Rb3NbCO8 (Cm)

Rb3NbCO8 was derived from Rb3VCO8 (Cm) by replacing V by Nb.

Method
HSE06: hybrid DFT (VASP), gave the structure
r2SCAN: meta-GGA DFT (VASP), relaxed for itself
PET-MAD-S 1.6: machine-learned potential, relaxed for itself

Computing times, on virtual CPUs of a shared AMD EPYC server
Method | k-points | One run
HSE06 (VASP) | 3×3×3 | 19 min on 16 CPUs
r2SCAN (VASP) | 4×4×5 | 3.8 min on 4 CPUs
SCAN (VASP) | 4×4×5 | 7.8 min on 2 CPUs
mTASK (VASP) | 4×4×5 | 4.7 min on 2 CPUs
DD-r2SCANH (VASP) | 2×2×3 | 4.5 min on 8 CPUs
HSE06+BSE (VASP) | 4×4×5 | 24 min on 16 CPUs
PET-MAD-S 1.6 | n/a | under 1 s on 1 CPU
One run is the wall time to compute the 13-atom cell from scratch, at fixed geometry with those k-points, plus any analysis of its bands, orbitals and charges, which differs between methods. One run of DD-r2SCANH (VASP) leaves out the run for its permittivity. Semilocal runs correct the energies, forces and stresses of HSE06 (VASP) for a coarse k-mesh, and a single run's time leaves them out. The time of a method with +BSE in its name includes its semilocal bands and screening, but not the run whose gap it borrows.

The formation energy's elemental references include diamond-cubic C. The HSE06 k-mesh is coarse, which can put its gap about 0.05 eV off.

Structure
data_Rb3NbCO8
_symmetry_space_group_name_H-M 'Cm'
_symmetry_Int_Tables_number 8
_cell_length_a 9.446
_cell_length_b 9.87
_cell_length_c 6.037
_cell_angle_alpha 90
_cell_angle_beta 123.98
_cell_angle_gamma 90
loop_
_atom_site_label
_atom_site_fract_x
_atom_site_fract_y
_atom_site_fract_z
C1 0.2574 0 0.7324
O1 0.6921 0 0.4318
O2 0.3565 0 0.6475
O3 0.3403 0 0.9958
O4 0.0981 0 0.5837
O5 0.211 0.3609 0.0079
O6 0.0768 0.2952 0.0215
Nb1 0.5929 0 0.0845
Rb1 0.9924 0 0.9755
Rb2 0.4679 0.2165 0.4574

Nb has 7 O at 1.75 to 2.32 Å; C has 3 O at 1.25 to 1.32 Å.

Stability
At 0 K, PET-MAD-S 1.6 finds no imaginary vibration at the zone centre.

Properties
Property | Method and value
Band gap (eV) | HSE06 gives 5.57, r2SCAN gives 4.14
Formation energy (eV/atom) | HSE06 gives −1.799, r2SCAN gives −1.903
Volume per atom (Å³) | HSE06 gives 17.95, r2SCAN gives 17.36, PET-MAD-S 1.6 gives 17.35
Bulk modulus (GPa) | PET-MAD-S 1.6 gives 28

The hybrid DD-r2SCANH in the program VASP disagrees on the band gap, giving 8.14 eV. Excitons were added by the Bethe-Salpeter equation (HSE06+BSE, in VASP), on r2SCAN bands moved rigidly to the gap of HSE06. In tests, such excitons' binding energies lay 10 to 90% above those of published calculations. The ions are held still. In a polar crystal their screening weakens the real binding, at times severalfold if it is well under 1 eV. In HSE06+BSE, the lowest direct exciton's binding energy is 3.73 eV. The binding energy counts from the smallest direct gap, and that exciton is dark or weak.